Computed properties of CrCo3Sb4 (P-3m1)

CrCo3Sb4 was derived from CrFe3Sb4 (P-3m1) by replacing Fe by Co.

How was it computed?
The geometry is from r2SCAN (500 eV cutoff) under symmetry constraints. Values from the hybrid HSE06, PBEsol and the machine-learned potential PET-OMat-S follow a separate relaxation.

Computing times, on virtual CPUs of a shared AMD EPYC server
Method | k-points | One run
r2SCAN | 11×11×4 | 2.8 min on 1 CPU
PBEsol | 11×11×4 | 94 s on 1 CPU
HSE03 | 9×9×3 | 2.5 min on 12 CPUs
HSE06 | 9×9×3 | 1.7 min on 12 CPUs
PET-OMat-S | n/a | under 1 s on 1 CPU
PBEsol+DMFT (w2dynamics) | 10×10×4 | not given
One run is the wall time to compute the 8-atom cell from scratch, at fixed geometry with those k-points, plus any analysis of its bands, orbitals and charges, which differs between methods. DMFT's k-points and times are for primitive cells, which can have fewer atoms, and one run covers its bands and all the iterations of its loop.

r2SCAN tends to overstate a metal's moments. HSE06 tends to make a metal's bands too wide and its moments too large, so a GGA is often nearer to measurement. The density of states is a broadened average over interpolated bands, and can be 20% or more from the value at the Fermi level itself. Bulk CrCo3Sb4 was computed with parallel spins. At its relaxed geometry under PBEsol, the lower of two antiparallel starts ends within 15 meV per magnetic atom, so the true order is left open. That test may not hold for r2SCAN, which finds much larger moments.

What does the calculation predict?
Property | r2SCAN | HSE06 | PBEsol | PET-OMat-S
Formation energy (eV/atom) | −0.066 | n/a | −0.116 | −0.077
Spin moment per atom (μB) | 0.65 | 0.90 | 0.38 | n/a
Volume per atom (Å³) | 17.87 | n/a | 16.97 | 17.68
Bulk modulus (GPa) | n/a | n/a | n/a | 104
Density of states at E_F (states/eV per atom) | 0.54 | 0.38 | 0.63 | n/a

It has no band gap in r2SCAN, and the states at the Fermi level are mainly Co d and Sb p. It has none in HSE03 or HSE06 either. Dynamical mean-field theory (PBEsol+DMFT in w2dynamics; U = 7.3 eV and J = 0.88 eV on Co d; U = 4.5 eV and J = 0.7 eV on Cr d; a static U of 2 eV on Sb p) describes the paramagnet at 600 K. Such results depend on U and J, and some true Mott insulators stay metals. The paramagnet is a metal whose carriers scatter off the localised d electrons of Cr, so no mass enhancement is given. It has unscreened d moments of up to 3.4 μB.

What is known of its stability?
At 0 K, PET-OMat-S finds no imaginary vibration in a supercell of 32 atoms.

Where are the atoms?
The crystal is trigonal (P-3m1). Its primitive cell in extended XYZ format, in Å:
8
Lattice="3.995 0 0 -1.9975 3.4598 0 0 0 10.3446" pbc="T T T"
Cr 0 0 0
Co 0 0 5.172
Co 0 0 2.692
Co 0 0 7.653
Sb 0 2.307 1.49
Sb 1.998 1.153 8.855
Sb 0 2.307 6.422
Sb 1.998 1.153 3.922